Relaxed structures: Ca4Zn3Sn

Films of Ca4Zn3Sn with (10-10) faces were cut to different thicknesses. Each has the bulk's composition, and bare surfaces. Indices refer to the conventional cell of the ordered crystal (R-3m). On the cubic axes of the simpler crystal in which Zn and Sn aren't told apart, (10-10) is of the type {211}. The in-plane lattice was held at the bulk's, and all atoms relaxed.

The (10-10) surface of Ca4Zn3Sn (R-3m), 4.5 Å film, relaxed in r2SCAN:
24
Lattice="5.2277 0 0 0 25.802 0 0 0 15.9828" pbc="T T F"
Ca 2.614 17.888 6.239
Ca 2.614 5.03 6.391
Ca 2.614 24.177 6.379
Ca 2.614 11.855 6.498
Sn 2.614 21.088 6.456
Zn 2.614 1.764 7.1
Zn 2.614 8.758 7.119
Zn 2.614 15.065 7.207
Zn 0 10.573 7.574
Ca 0 7.515 7.753
Ca 0 20.476 7.906
Sn 0 4.3 7.991
Zn 0 17.201 7.991
Ca 0 13.927 8.077
Ca 0 1.086 8.23
Zn 0 23.83 8.409
Zn 2.614 19.338 8.776
Zn 2.614 6.836 8.883
Zn 2.614 25.644 8.864
Sn 2.614 13.314 9.526
Ca 2.614 22.547 9.485
Ca 2.614 3.57 9.592
Ca 2.614 10.225 9.604
Ca 2.614 16.514 9.744

The (10-10) surface of Ca4Zn3Sn (R-3m), 4.5 Å film, relaxed in PBEsol:
24
Lattice="5.1672 0 0 0 25.4797 0 0 0 15.9828" pbc="T T F"
Ca 2.584 17.744 6.29
Ca 2.584 5.035 6.376
Ca 2.584 24.014 6.372
Ca 2.584 11.639 6.499
Sn 2.584 20.947 6.559
Zn 2.584 1.858 7.078
Zn 2.584 8.56 7.075
Zn 2.584 14.895 7.134
Zn 0 10.513 7.726
Ca 0 7.447 7.808
Sn 0 4.247 7.991
Ca 0 13.789 8.023
Zn 0 16.986 7.991
Ca 0 20.184 7.96
Ca 0 1.046 8.175
Zn 0 23.46 8.257
Zn 2.584 19.078 8.849
Zn 2.584 6.635 8.905
Zn 2.584 25.413 8.908
Sn 2.584 13.026 9.424
Ca 2.584 22.334 9.484
Ca 2.584 3.459 9.607
Ca 2.584 9.959 9.611
Ca 2.584 16.229 9.692

The (10-10) surface of Ca4Zn3Sn (R-3m), 6.0 Å film, relaxed in r2SCAN:
32
Lattice="5.2277 0 0 0 25.802 0 0 0 17.4742" pbc="T T F"
Ca 2.614 5.091 6.394
Ca 2.614 24.275 6.365
Sn 2.614 21.22 6.731
Ca 2.614 11.539 6.776
Ca 2.614 18 6.753
Zn 2.614 2.004 7.136
Zn 2.614 14.991 7.339
Ca 0 7.279 7.485
Zn 2.614 8.532 7.45
Ca 0 0.696 7.572
Sn 0 3.94 7.651
Ca 0 13.749 7.752
Zn 0 23.278 7.846
Ca 0 20.181 7.958
Zn 0 10.458 8.186
Zn 0 16.864 8.265
Zn 2.614 0.337 9.209
Zn 2.614 6.743 9.289
Ca 2.614 22.822 9.516
Zn 2.614 19.725 9.628
Ca 2.614 3.453 9.723
Sn 2.614 13.261 9.823
Ca 2.614 16.506 9.903
Zn 0 8.669 10.024
Ca 2.614 9.923 9.989
Zn 0 2.21 10.135
Zn 0 15.198 10.338
Ca 0 5.663 10.699
Sn 0 21.784 10.743
Ca 0 25.003 10.722
Ca 0 12.111 11.08
Ca 0 18.729 11.109

The (10-10) surface of Ca4Zn3Sn (R-3m), 6.0 Å film, relaxed in PBEsol:
32
Lattice="5.1672 0 0 0 25.4797 0 0 0 17.4742" pbc="T T F"
Ca 2.584 5.04 6.397
Ca 2.584 24.021 6.382
Ca 2.584 17.782 6.718
Ca 2.584 11.405 6.754
Sn 2.584 20.993 6.78
Zn 2.584 1.997 7.148
Zn 2.584 14.812 7.34
Zn 2.584 8.446 7.433
Ca 0 7.152 7.53
Ca 0 0.656 7.619
Sn 0 3.877 7.678
Ca 0 13.545 7.765
Zn 0 22.94 7.845
Ca 0 19.87 7.957
Zn 0 10.317 8.181
Zn 0 16.627 8.215
Zn 2.584 0.359 9.259
Zn 2.584 6.67 9.293
Ca 2.584 22.596 9.517
Zn 2.584 19.526 9.629
Ca 2.584 3.442 9.709
Sn 2.584 13.109 9.796
Ca 2.584 9.835 9.945
Ca 2.584 16.33 9.855
Zn 0 8.541 10.041
Zn 0 2.174 10.134
Zn 0 14.989 10.327
Ca 0 5.582 10.72
Sn 0 21.473 10.694
Ca 0 24.684 10.756
Ca 0 11.946 11.077
Ca 0 18.445 11.092

The (10-10) surface of Ca4Zn3Sn (R-3m), 7.5 Å film, relaxed in r2SCAN:
40
Lattice="5.2277 0 0 0 25.802 0 0 0 18.9656" pbc="T T F"
Ca 2.614 5.276 6.267
Ca 2.614 11.701 6.469
Zn 2.614 1.945 6.623
Ca 2.614 18.11 6.593
Ca 2.614 24.463 6.599
Zn 2.614 8.543 6.687
Zn 2.614 14.917 6.675
Sn 2.614 21.323 6.752
Sn 0 4.13 7.569
Ca 0 7.445 7.797
Zn 0 10.556 7.9
Ca 0 0.967 8.008
Ca 0 13.992 7.952
Zn 0 23.505 8.068
Ca 0 20.353 8.186
Zn 0 17.17 8.291
Ca 2.614 3.253 9.315
Ca 2.614 9.674 9.429
Zn 2.614 0 9.483
Zn 2.614 6.554 9.47
Sn 2.614 12.901 9.483
Ca 2.614 16.128 9.537
Zn 2.614 19.248 9.495
Ca 2.614 22.549 9.65
Zn 0 8.632 10.675
Ca 0 5.449 10.78
Zn 0 2.297 10.897
Ca 0 11.81 11.014
Ca 0 24.835 10.958
Zn 0 15.246 11.065
Ca 0 18.357 11.168
Sn 0 21.672 11.397
Sn 2.614 4.479 12.214
Zn 2.614 10.885 12.29
Zn 2.614 17.259 12.278
Zn 2.614 23.857 12.343
Ca 2.614 1.339 12.367
Ca 2.614 7.692 12.372
Ca 2.614 14.101 12.496
Ca 2.614 20.526 12.699

The (10-10) surface of Ca4Zn3Sn (R-3m), 7.5 Å film, relaxed in PBEsol:
40
Lattice="5.1672 0 0 0 25.4797 0 0 0 18.9656" pbc="T T F"
Ca 2.584 5.239 6.336
Ca 2.584 11.58 6.492
Ca 2.584 17.906 6.603
Ca 2.584 24.219 6.599
Zn 2.584 1.989 6.685
Zn 2.584 8.461 6.705
Sn 2.584 21.101 6.731
Zn 2.584 14.785 6.755
Sn 0 4.119 7.66
Ca 0 7.393 7.872
Ca 0 13.802 7.942
Ca 0 0.967 8.035
Zn 0 10.524 7.986
Zn 0 23.171 8.035
Zn 0 16.904 8.205
Ca 0 20.07 8.153
Ca 2.584 3.195 9.361
Zn 2.584 6.41 9.448
Ca 2.584 9.531 9.434
Zn 2.584 0 9.483
Sn 2.584 12.74 9.483
Ca 2.584 15.949 9.532
Zn 2.584 19.069 9.517
Ca 2.584 22.284 9.604
Ca 0 5.41 10.813
Zn 0 8.575 10.76
Zn 0 2.309 10.93
Ca 0 24.513 10.93
Ca 0 11.677 11.024
Zn 0 14.956 10.979
Ca 0 18.086 11.093
Sn 0 21.361 11.305
Sn 2.584 4.379 12.235
Zn 2.584 10.694 12.211
Zn 2.584 17.019 12.26
Zn 2.584 23.491 12.28
Ca 2.584 1.261 12.367
Ca 2.584 7.574 12.363
Ca 2.584 13.9 12.473
Ca 2.584 20.241 12.629
